MgZrCo4 (F-43m)

This crystal was derived from MgTiFe4 (F-43m) by replacing Ti by Zr, then replacing Fe by Co.

Structure relaxed by r2SCAN in our DFT code. Also run on that structure: PBEsol+SOC (VASP). Relaxed separately: the hybrid HSE06 (our DFT code) and PBEsol (our DFT code).

Computing times, on virtual CPUs of a shared AMD EPYC server
Method | k-points | One run
r2SCAN (our DFT code) | 10×10×10 | 83 s on 1 CPU
PBEsol (our DFT code) | 10×10×10 | 46 s on 1 CPU
PBEsol+SOC (VASP) | 10×10×10 | not given
r2SCAN+rVV10 (our DFT code) | 10×10×10 | 56 s on 1 CPU
MS0 (VASP) | 10×10×10 | not given
HSE06 (our DFT code) | 8×8×8 | 62 s on 12 CPUs
PBEsol+DMFT (w2dynamics) | 16×16×16 | not given
One run is the wall time to compute the 6-atom cell from scratch, at fixed geometry with those k-points, plus any analysis of its bands, orbitals and charges, which differs between methods. DMFT's k-points and times are for primitive cells, which can have fewer atoms, and one run covers its bands and all the iterations of its loop.

r2SCAN tends to overstate a metal's moments. HSE06 tends to make a metal's bands too wide and its moments too large, so a GGA is often nearer to measurement. The density of states is a broadened average over interpolated bands, and can be 20% or more from the value at the Fermi level itself. Bulk MgZrCo4 was computed with parallel spins. At its relaxed geometry under PBEsol, the lower of two antiparallel starts ends within 15 meV per magnetic atom, so the true order is left open. That test may not hold for r2SCAN, which finds much larger moments.

Formation energy (eV/atom): r2SCAN gives −0.173, PBEsol gives −0.240
Spin moment per atom (μB): r2SCAN gives 0.88, HSE06 gives 1.05, PBEsol gives 0.51, PBEsol+SOC gives 0.60
Volume per atom (Å³): r2SCAN gives 13.49, HSE06 gives 14.34, PBEsol gives 12.81
Bulk modulus (GPa): PBEsol gives 170
Density of states at E_F (states/eV per atom): r2SCAN gives 1.10, HSE06 gives 0.34, PBEsol gives 1.25, PBEsol+SOC gives 1.28
Shear modulus (GPa): PBEsol gives 72

It has no band gap in r2SCAN, and the states at the Fermi level are mainly Co d. It has none in HSE06 either. The machine-learned potential MACE-MPA-0 disagrees on the shear modulus, giving 53 GPa. Dynamical mean-field theory (PBEsol+DMFT in w2dynamics; U = 7.3 eV and J = 0.88 eV on Co d) describes the paramagnet at 600 K. Such results depend on U and J. The paramagnet is a Fermi liquid. It has a mass enhancement of 1.7 and no large unscreened d moment.

At 0 K, r2SCAN finds no imaginary vibration at the zone centre, though HSE06 finds it unstable, with imaginary vibration at the zone centre (down to 491i cm⁻¹).

Cubic, F-43m (No. 216), with a = 6.867 Å
Mg 4a (0, 0, 0)
Zr 4c (1/4, 1/4, 1/4)
Co 16e (0.125, 0.125, 0.625)